Relaxed structures: Mg2LaNi9

Biaxial strain was applied to Mg2LaNi9 in the (0001) plane. Positive strain is tensile. Indices refer to the conventional cell of the ordered crystal (R-3m). The atoms and the rest of the lattice relaxed, so that the only stress is the imposed one.

Mg2LaNi9 (R-3m), -1% biaxial strain in the (0001) plane, spin-polarized, relaxed in PBEsol (Quantum ESPRESSO):
{"group": "R-3m", "cell": {"a": 4.785, "c": 23.59}, "sites": [["La", "3a", 0, 0, 0], ["Mg", "6c", 0, 0, 0.1446], ["Ni", "3b", 0, 0, 0.5], ["Ni", "6c", 0, 0, 0.3334], ["Ni", "18h", 0.0022, 0.5011, 0.9145]]}

Mg2LaNi9 (R-3m), -0.5% biaxial strain in the (0001) plane, spin-polarized, relaxed in PBEsol (Quantum ESPRESSO):
{"group": "R-3m", "cell": {"a": 4.81, "c": 23.523}, "sites": [["La", "3a", 0, 0, 0], ["Mg", "6c", 0, 0, 0.1447], ["Ni", "3b", 0, 0, 0.5], ["Ni", "6c", 0, 0, 0.3334], ["Ni", "18h", 0.0023, 0.5012, 0.9145]]}

Mg2LaNi9 (R-3m), +0.5% biaxial strain in the (0001) plane, spin-polarized, relaxed in PBEsol (Quantum ESPRESSO):
{"group": "R-3m", "cell": {"a": 4.858, "c": 23.365}, "sites": [["La", "3a", 0, 0, 0], ["Mg", "6c", 0, 0, 0.1448], ["Ni", "3b", 0, 0, 0.5], ["Ni", "6c", 0, 0, 0.3335], ["Ni", "18h", 0.0024, 0.5012, 0.9146]]}

Mg2LaNi9 (R-3m), +1% biaxial strain in the (0001) plane, spin-polarized, relaxed in PBEsol (Quantum ESPRESSO):
{"group": "R-3m", "cell": {"a": 4.882, "c": 23.279}, "sites": [["La", "3a", 0, 0, 0], ["Mg", "6c", 0, 0, 0.1449], ["Ni", "3b", 0, 0, 0.5], ["Ni", "6c", 0, 0, 0.3335], ["Ni", "18h", 0.0025, 0.5013, 0.9147]]}

Mg2LaNi9 (R-3m), +1% biaxial strain in the (0001) plane, other dimensions held, spin-polarized, relaxed in PBEsol (Quantum ESPRESSO):
{"group": "R-3m", "cell": {"a": 4.882, "c": 23.437}, "sites": [["La", "3a", 0, 0, 0], ["Mg", "6c", 0, 0, 0.1449], ["Ni", "3b", 0, 0, 0.5], ["Ni", "6c", 0, 0, 0.3335], ["Ni", "18h", 0.0023, 0.5011, 0.9148]]}
